Relaxed structures: Mn2CoGa

Films of Mn2CoGa with (110) faces were cut to different thicknesses. Each has the bulk's composition, and bare surfaces. The in-plane lattice was held at the bulk's, and all atoms relaxed.

Mn2CoGa (F-43m), spin-polarized, relaxed in PBEsol (doubtful):
{"group": "F-43m", "cell": {"a": 5.664}, "sites": [["Co", "4b", 0, 0, 0.5], ["Ga", "4d", 0.25, 0.25, 0.75], ["Mn", "4a", 0, 0, 0], ["Mn", "4c", 0.25, 0.25, 0.25]]}

The (110) surface of Mn2CoGa (F-43m), 4.0 Å film, spin-polarized, relaxed in PBEsol:
8
Lattice="5.6636 0 0 0 4.0048 0 0 0 15.0024" pbc="T T F"
Mn 4.372 0 6.045
Ga 1.326 0 6.141
Mn 2.731 2.002 6.701
Co 0.066 2.002 6.848
Co 2.898 0 8.155
Mn 5.563 0 8.301
Ga 4.158 2.002 8.861
Mn 1.54 2.002 8.957

The (110) surface of Mn2CoGa (F-43m), 4.0 Å film, spin-polarized, relaxed in r2SCAN:
8
Lattice="5.8931 0 0 0 4.1671 0 0 0 15.0024" pbc="T T F"
Mn 4.628 0 6.083
Ga 1.316 0 6.297
Mn 2.776 2.084 6.524
Co 0.12 2.084 6.928
Co 3.066 0 8.075
Mn 5.723 0 8.479
Ga 4.263 2.084 8.705
Mn 1.681 2.084 8.919

The (110) surface of Mn2CoGa (F-43m), 6.0 Å film, spin-polarized, relaxed in PBEsol (doubtful):
12
Lattice="5.6636 0 0 0 4.0048 0 0 0 17.0048" pbc="T T F"
Ga 1.345 0 6.24
Mn 2.804 2.002 6.323
Mn 4.375 0 6.622
Co 0.001 2.002 6.684
Mn 0.071 0 8.502
Co 2.777 0 8.502
Mn 1.469 2.002 8.502
Ga 4.118 2.002 8.502
Co 0.001 2.002 10.32
Mn 4.375 0 10.382
Mn 2.804 2.002 10.682
Ga 1.345 0 10.764

The (110) surface of Mn2CoGa (F-43m), 6.0 Å film, spin-polarized, relaxed in r2SCAN (doubtful):
12
Lattice="5.8931 0 0 0 4.1671 0 0 0 17.0048" pbc="T T F"
Mn 2.841 2.084 6.175
Ga 1.43 0 6.441
Mn 4.485 0 6.36
Co 0.045 2.084 6.744
Co 3.005 0 8.502
Mn 5.875 0 8.502
Mn 1.682 2.084 8.502
Ga 4.25 2.084 8.502
Co 0.045 2.084 10.261
Ga 1.43 0 10.563
Mn 4.485 0 10.645
Mn 2.841 2.084 10.83

The (110) surface of Mn2CoGa (F-43m), 8.0 Å film, spin-polarized, relaxed in PBEsol (doubtful):
16
Lattice="5.6636 0 0 0 4.0048 0 0 0 19.0072" pbc="T T F"
Ga 1.327 0 6.145
Mn 4.396 0 6.497
Mn 2.722 2.002 6.463
Co 0.077 2.002 6.685
Mn 0.048 0 8.436
Co 2.798 0 8.369
Ga 4.217 2.002 8.509
Mn 1.406 2.002 8.668
Mn 4.238 0 10.339
Ga 1.385 0 10.499
Mn 2.88 2.002 10.571
Co 5.63 2.002 10.638
Co 2.909 0 12.322
Mn 5.554 0 12.545
Mn 1.564 2.002 12.51
Ga 4.159 2.002 12.862
